Relaxed structures: Ge5Si9

A uniaxial stress strained Ge5Si9 along [0001]. Positive strain is tensile. Indices refer to the conventional cell of the ordered crystal (R3m). On the cubic axes of the simpler crystal in which Si and Ge aren't told apart, [0001] is of the type <111>. The atoms and the rest of the lattice relaxed, so that the only stress is the imposed one.

Ge5Si9 (R3m), relaxed in PBE (VASP):
{"group": "R3m", "cell": {"a": 3.932, "c": 67.403}, "sites": [["Ge", "3a", 0, 0, 0.0715], ["Ge", "3a", 0, 0, 0.1791], ["Ge", "3a", 0, 0, 0.3569], ["Ge", "3a", 0, 0, 0.4993], ["Ge", "3a", 0, 0, 0.929], ["Si", "3a", 0, 0, 0.0356], ["Si", "3a", 0, 0, 0.215], ["Si", "3a", 0, 0, 0.3208], ["Si", "3a", 0, 0, 0.4634], ["Si", "3a", 0, 0, 0.6078], ["Si", "3a", 0, 0, 0.6429], ["Si", "3a", 0, 0, 0.7504], ["Si", "3a", 0, 0, 0.7854], ["Si", "3a", 0, 0, 0.8929]]}

Ge5Si9 (R3m), -1.5% uniaxial strain along [0001], relaxed in PBE (VASP):
{"group": "R3m", "cell": {"a": 3.941, "c": 66.392}, "sites": [["Ge", "3a", 0, 0, 0.0716], ["Ge", "3a", 0, 0, 0.179], ["Ge", "3a", 0, 0, 0.357], ["Ge", "3a", 0, 0, 0.4994], ["Ge", "3a", 0, 0, 0.9291], ["Si", "3a", 0, 0, 0.0355], ["Si", "3a", 0, 0, 0.2151], ["Si", "3a", 0, 0, 0.3207], ["Si", "3a", 0, 0, 0.4633], ["Si", "3a", 0, 0, 0.6077], ["Si", "3a", 0, 0, 0.643], ["Si", "3a", 0, 0, 0.7502], ["Si", "3a", 0, 0, 0.7856], ["Si", "3a", 0, 0, 0.8928]]}

Ge5Si9 (R3m), -0.75% uniaxial strain along [0001], relaxed in PBE (VASP):
{"group": "R3m", "cell": {"a": 3.936, "c": 66.898}, "sites": [["Ge", "3a", 0, 0, 0.071], ["Ge", "3a", 0, 0, 0.5007], ["Ge", "3a", 0, 0, 0.6431], ["Ge", "3a", 0, 0, 0.8209], ["Ge", "3a", 0, 0, 0.9284], ["Si", "3a", 0, 0, 0.1071], ["Si", "3a", 0, 0, 0.2145], ["Si", "3a", 0, 0, 0.2497], ["Si", "3a", 0, 0, 0.3571], ["Si", "3a", 0, 0, 0.3923], ["Si", "3a", 0, 0, 0.5367], ["Si", "3a", 0, 0, 0.6792], ["Si", "3a", 0, 0, 0.7849], ["Si", "3a", 0, 0, 0.9644]]}

Ge5Si9 (R3m), +0.75% uniaxial strain along [0001], relaxed in PBE (VASP):
{"group": "R3m", "cell": {"a": 3.927, "c": 67.909}, "sites": [["Ge", "3a", 0, 0, 0.0711], ["Ge", "3a", 0, 0, 0.5008], ["Ge", "3a", 0, 0, 0.6432], ["Ge", "3a", 0, 0, 0.8208], ["Ge", "3a", 0, 0, 0.9285], ["Si", "3a", 0, 0, 0.107], ["Si", "3a", 0, 0, 0.2146], ["Si", "3a", 0, 0, 0.2496], ["Si", "3a", 0, 0, 0.3572], ["Si", "3a", 0, 0, 0.3922], ["Si", "3a", 0, 0, 0.5366], ["Si", "3a", 0, 0, 0.6791], ["Si", "3a", 0, 0, 0.785], ["Si", "3a", 0, 0, 0.9643]]}

Ge5Si9 (R3m), +1.5% uniaxial strain along [0001], relaxed in PBE (VASP):
{"group": "R3m", "cell": {"a": 3.923, "c": 68.414}, "sites": [["Ge", "3a", 0, 0, 0.0711], ["Ge", "3a", 0, 0, 0.5008], ["Ge", "3a", 0, 0, 0.6433], ["Ge", "3a", 0, 0, 0.8208], ["Ge", "3a", 0, 0, 0.9286], ["Si", "3a", 0, 0, 0.107], ["Si", "3a", 0, 0, 0.2147], ["Si", "3a", 0, 0, 0.2496], ["Si", "3a", 0, 0, 0.3572], ["Si", "3a", 0, 0, 0.3921], ["Si", "3a", 0, 0, 0.5365], ["Si", "3a", 0, 0, 0.6791], ["Si", "3a", 0, 0, 0.785], ["Si", "3a", 0, 0, 0.9643]]}

Ge5Si9 (R3m), +1.5% uniaxial strain along [0001], other dimensions held, relaxed in PBE (VASP):
{"group": "R3m", "cell": {"a": 3.932, "c": 68.414}, "sites": [["Ge", "3a", 0, 0, 0.0711], ["Ge", "3a", 0, 0, 0.5008], ["Ge", "3a", 0, 0, 0.6432], ["Ge", "3a", 0, 0, 0.8208], ["Ge", "3a", 0, 0, 0.9286], ["Si", "3a", 0, 0, 0.107], ["Si", "3a", 0, 0, 0.2147], ["Si", "3a", 0, 0, 0.2496], ["Si", "3a", 0, 0, 0.3572], ["Si", "3a", 0, 0, 0.3921], ["Si", "3a", 0, 0, 0.5365], ["Si", "3a", 0, 0, 0.6791], ["Si", "3a", 0, 0, 0.785], ["Si", "3a", 0, 0, 0.9643]]}
